Relaxed structures: TeGeO4

In TeGeO4, every Ge atom was replaced by Si, Ti or Sn. Each began in the structure of TeGeO4, and the atoms and the lattice relaxed within its symmetry.

TeSiO4 (Cmmm), held on the lattice of TeGeO4, relaxed in PBEsol (Quantum ESPRESSO):
{"group": "Cmmm", "cell": {"a": 6.761, "b": 6.812, "c": 3.105}, "sites": [["O", "4g", 0.2322, 0.5, 0], ["O", "4j", 0, 0.1689, 0.5], ["Si", "2a", 0, 0, 0], ["Te", "2c", 0, 0.5, 0.5]]}
